Relaxed structures: LaCu2InO4

Biaxial strain was applied to LaCu2InO4 in the (001) plane. Positive strain is tensile. Indices refer to the conventional cell of the ordered crystal (C2/m). The atoms and the rest of the lattice relaxed, so that the only stress is the imposed one.

LaCu2InO4 (C2/m), -2% biaxial strain in the (001) plane, relaxed in PBE:
{"group": "C2/m", "cell": {"a": 11.458, "b": 3.57, "c": 6.359, "beta": 97.85}, "sites": [["Cu", "4i", 0.25, 0.5, 0.7172], ["In", "2c", 0, 0, 0.5], ["La", "2b", 0, 0.5, 0], ["O", "4i", 0.0906, 0.5, 0.6673], ["O", "4i", 0.0907, 0, 0.2154]]}

LaCu2InO4 (C2/m), -1% biaxial strain in the (001) plane, relaxed in PBE:
{"group": "C2/m", "cell": {"a": 11.573, "b": 3.607, "c": 6.309, "beta": 99.19}, "sites": [["Cu", "4i", 0.2499, 0, 0.284], ["In", "2c", 0, 0, 0.5], ["La", "2b", 0, 0.5, 0], ["O", "4i", 0.0906, 0, 0.2187], ["O", "4i", 0.0912, 0.5, 0.6709]]}

LaCu2InO4 (C2/m), +1% biaxial strain in the (001) plane, relaxed in PBE:
{"group": "C2/m", "cell": {"a": 11.807, "b": 3.68, "c": 6.202, "beta": 101.4}, "sites": [["Cu", "4i", 0.2498, 0, 0.2873], ["In", "2c", 0, 0, 0.5], ["La", "2b", 0, 0.5, 0], ["O", "4i", 0.0909, 0, 0.2239], ["O", "4i", 0.0928, 0.5, 0.677]]}

LaCu2InO4 (C2/m), +2% biaxial strain in the (001) plane, relaxed in PBE:
{"group": "C2/m", "cell": {"a": 11.925, "b": 3.716, "c": 6.147, "beta": 102.36}, "sites": [["Cu", "4i", 0.2498, 0, 0.2892], ["In", "2c", 0, 0, 0.5], ["La", "2b", 0, 0.5, 0], ["O", "4i", 0.0911, 0, 0.2261], ["O", "4i", 0.0936, 0.5, 0.6797]]}

LaCu2InO4 (C2/m), +2% biaxial strain in the (001) plane, relaxed in r2SCAN:
{"group": "C2/m", "cell": {"a": 11.821, "b": 3.666, "c": 6.1, "beta": 102.45}, "sites": [["Cu", "4i", 0.2498, 0.5, 0.7074], ["In", "2c", 0, 0, 0.5], ["La", "2b", 0, 0.5, 0], ["O", "4i", 0.0917, 0, 0.2307], ["O", "4i", 0.0934, 0.5, 0.6769]]}

LaCu2InO4 (C2/m), +2% biaxial strain in the (001) plane, other dimensions held, relaxed in PBE:
{"group": "C2/m", "cell": {"a": 11.924, "b": 3.716, "c": 6.26, "beta": 100.55}, "sites": [["Cu", "4i", 0.2496, 0, 0.2866], ["In", "2c", 0, 0, 0.5], ["La", "2b", 0, 0.5, 0], ["O", "4i", 0.0911, 0, 0.2215], ["O", "4i", 0.0932, 0.5, 0.6759]]}
